Relaxed structures: HfRhAs

One point defect at a time was put into HfRhAs: As vacancy; B interstitial. The perfect cell has 24 atoms. Its lattice was held, and the atoms relaxed.

HfRhAs (Pnma), relaxed in r2SCAN+D3(BJ):
{"group": "Pnma", "cell": {"a": 6.541, "b": 3.882, "c": 7.537}, "sites": [["As", "4c", 0.247, 0.75, 0.3784], ["Hf", "4c", 0.0302, 0.25, 0.1846], ["Rh", "4c", 0.1427, 0.25, 0.5646]]}

A neutral As vacancy in HfRhAs (Pnma), 24-atom cell, relaxed in r2SCAN:
23
Lattice="-6.5762 3.9003 0 6.5762 3.9003 0 0 -3.9003 -7.5661" pbc="T T T"
Rh 4.246 0.975 -7.052
Rh -2.337 0.975 -6.955
As -5.026 0.975 -6.66
As 1.745 0.975 -6.652
Hf -0.279 -0.766 -6.097
Hf -0.279 2.716 -6.097
Hf -3.403 2.821 -5.196
Hf 3.173 3.029 -5.196
As 5.02 0.975 -4.646
Rh 1.005 0.975 -4.307
Rh 1.081 4.875 -4.262
Rh -1.056 -0.776 -3.404
Rh -1.056 2.726 -3.404
As -4.97 2.934 -2.857
As 1.606 2.916 -2.857
Hf -2.987 0.975 -2.409
Hf 3.488 0.975 -2.367
Hf 0.184 0.975 -1.426
Hf 0.18 4.875 -1.441
As -1.687 2.94 -0.927
As 4.889 2.911 -0.927
Rh -4.248 2.939 -0.474
Rh 2.328 2.912 -0.474

A neutral As vacancy in HfRhAs (Pnma), 24-atom cell, relaxed in PBEsol:
23
Lattice="-6.5191 3.8862 0 6.5191 3.8862 0 0 -3.8862 -7.5222" pbc="T T T"
Rh 4.205 0.972 -7.029
Rh -2.329 0.972 -6.946
As -4.958 0.972 -6.617
As 1.729 0.972 -6.606
Hf -0.26 -0.778 -6.068
Hf -0.26 2.721 -6.068
Hf -3.372 2.824 -5.161
Hf 3.147 3.005 -5.161
As 4.976 0.972 -4.63
Rh 0.992 0.972 -4.262
Rh 1.029 4.858 -4.241
Rh -1.02 -0.804 -3.366
Rh -1.02 2.747 -3.366
As -4.933 2.916 -2.844
As 1.586 2.913 -2.844
Hf -2.962 0.972 -2.415
Hf 3.448 0.972 -2.357
Hf 0.182 0.972 -1.408
Hf 0.17 4.858 -1.428
As -1.681 2.928 -0.917
As 4.839 2.902 -0.917
Rh -4.212 2.923 -0.468
Rh 2.307 2.907 -0.468

A neutral As vacancy in HfRhAs (Pnma), 24-atom cell, relaxed in r2SCAN+D3(BJ):
23
Lattice="-6.5409 3.8822 0 6.5409 3.8822 0 0 -3.8822 -7.5369" pbc="T T T"
Rh 4.226 0.971 -7.025
Rh -2.327 0.971 -6.931
As -4.993 0.971 -6.631
As 1.735 0.971 -6.628
Hf -0.273 -0.77 -6.081
Hf -0.273 2.711 -6.081
Hf -3.383 2.812 -5.169
Hf 3.158 3.011 -5.169
As 4.997 0.971 -4.628
Rh 1.009 0.971 -4.29
Rh 1.068 4.853 -4.245
Rh -1.053 -0.764 -3.395
Rh -1.053 2.705 -3.395
As -4.947 2.921 -2.843
As 1.594 2.902 -2.843
Hf -2.98 0.971 -2.4
Hf 3.47 0.971 -2.36
Hf 0.184 0.971 -1.415
Hf 0.176 4.853 -1.434
As -1.678 2.925 -0.925
As 4.863 2.898 -0.925
Rh -4.226 2.924 -0.47
Rh 2.315 2.899 -0.47

A neutral B interstitial in HfRhAs (Pnma), 24-atom cell, relaxed in r2SCAN:
25
Lattice="-6.5762 3.9003 0 6.5762 3.9003 0 0 -3.9003 -7.5661" pbc="T T T"
Rh -2.274 0.975 -7.094
Rh 4.128 0.975 -6.903
As -4.986 0.975 -6.697
As 1.617 0.975 -6.695
Hf -0.222 -0.966 -6.194
Hf -0.222 2.917 -6.194
Hf -3.507 2.684 -5.116
Hf 3.069 3.166 -5.116
B 3.048 0.975 -4.888
As -1.526 0.975 -4.674
As 5.094 0.975 -4.671
Rh 1.013 0.975 -4.301
Rh 0.957 4.875 -4.269
Rh -0.925 -0.979 -3.296
Rh -0.925 2.929 -3.296
As -4.98 2.897 -2.788
As 1.596 2.954 -2.788
Hf 3.471 0.975 -2.453
Hf -3.095 0.975 -2.328
Hf 0.15 0.975 -1.39
Hf 0.158 4.875 -1.403
As -1.699 2.901 -0.914
As 4.877 2.949 -0.914
Rh -4.221 2.93 -0.433
Rh 2.355 2.921 -0.433

A neutral B interstitial in HfRhAs (Pnma), 24-atom cell, relaxed in PBEsol:
25
Lattice="-6.5191 3.8862 0 6.5191 3.8862 0 0 -3.8862 -7.5222" pbc="T T T"
Rh -2.269 0.972 -7.067
Rh 4.092 0.972 -6.876
As -4.928 0.972 -6.65
As 1.604 0.972 -6.657
Hf -0.215 -0.968 -6.159
Hf -0.215 2.911 -6.159
Hf -3.475 2.673 -5.085
Hf 3.044 3.157 -5.085
B 3.02 0.972 -4.858
As -1.506 0.972 -4.659
As 5.054 0.972 -4.643
Rh 1.006 0.972 -4.262
Rh 0.946 4.858 -4.224
Rh -0.916 -0.969 -3.282
Rh -0.916 2.912 -3.282
As -4.941 2.89 -2.774
As 1.578 2.939 -2.774
Hf 3.442 0.972 -2.437
Hf -3.069 0.972 -2.322
Hf 0.148 0.972 -1.373
Hf 0.153 4.858 -1.391
As -1.69 2.891 -0.908
As 4.829 2.939 -0.908
Rh -4.186 2.918 -0.429
Rh 2.333 2.911 -0.429

A neutral B interstitial in HfRhAs (Pnma), 24-atom cell, relaxed in r2SCAN+D3(BJ):
25
Lattice="-6.5409 3.8822 0 6.5409 3.8822 0 0 -3.8822 -7.5369" pbc="T T T"
Rh -2.268 0.971 -7.068
Rh 4.112 0.971 -6.887
As -4.957 0.971 -6.669
As 1.612 0.971 -6.663
Hf -0.22 -0.962 -6.171
Hf -0.22 2.903 -6.171
Hf -3.487 2.671 -5.096
Hf 3.054 3.152 -5.096
B 3.031 0.971 -4.871
As -1.515 0.971 -4.659
As 5.064 0.971 -4.656
Rh 1.007 0.971 -4.276
Rh 0.95 4.853 -4.25
Rh -0.923 -0.975 -3.282
Rh -0.923 2.916 -3.282
As -4.953 2.884 -2.778
As 1.588 2.939 -2.778
Hf 3.454 0.971 -2.44
Hf -3.077 0.971 -2.324
Hf 0.15 0.971 -1.382
Hf 0.159 4.853 -1.392
As -1.69 2.889 -0.911
As 4.851 2.935 -0.911
Rh -4.201 2.916 -0.432
Rh 2.34 2.907 -0.432
